Hf3ZrSi4S4 (I4mm)

This crystal was built from ZrSiS (P4/nmm) by replacing 75% of the Zr by Hf in an ordered pattern.

Structure relaxed by PBE in our DFT code. Relaxed separately: the machine-learned potential PET-OMat-S+D3(BJ).

Computing times, on virtual CPUs of a shared Intel Xeon (Granite Rapids) server
Method | k-points | One run
PBE (our DFT code) | 5×5×5 | 72 s on 1 CPU
r2SCAN (VASP) | 5×5×5 | not given
PET-OMat-S+D3(BJ) | n/a | under 1 s on 1 CPU
One run is the wall time to compute the 12-atom cell from scratch, at fixed geometry with those k-points, plus any analysis of its bands, orbitals and charges, which differs between methods.

The formation energy's elemental references include the S8 molecule.

data_Hf3ZrSi4S4
_symmetry_space_group_name_H-M 'I4mm'
_symmetry_Int_Tables_number 107
_cell_length_a 4.993
_cell_length_b 4.993
_cell_length_c 16.241
_cell_angle_alpha 90
_cell_angle_beta 90
_cell_angle_gamma 90
loop_
_atom_site_label
_atom_site_fract_x
_atom_site_fract_y
_atom_site_fract_z
Si1 0.2501 0.2501 0.2497
S1 0 0 0.0601
S2 0 0 0.561
S3 0 0.5 0.4401
Hf1 0 0.5 0.1164
Hf2 0 0 0.8836
Zr1 0 0 0.3837

Method | Formation energy (eV/atom) | Volume per atom (Å³) | Bulk modulus (GPa)
PBE | −1.156 | 16.87 | 129
PET-OMat-S+D3(BJ) | −1.341 | 16.26 | 140

It has no band gap in PBE.

At 0 K, PBE finds no imaginary vibration at the zone centre.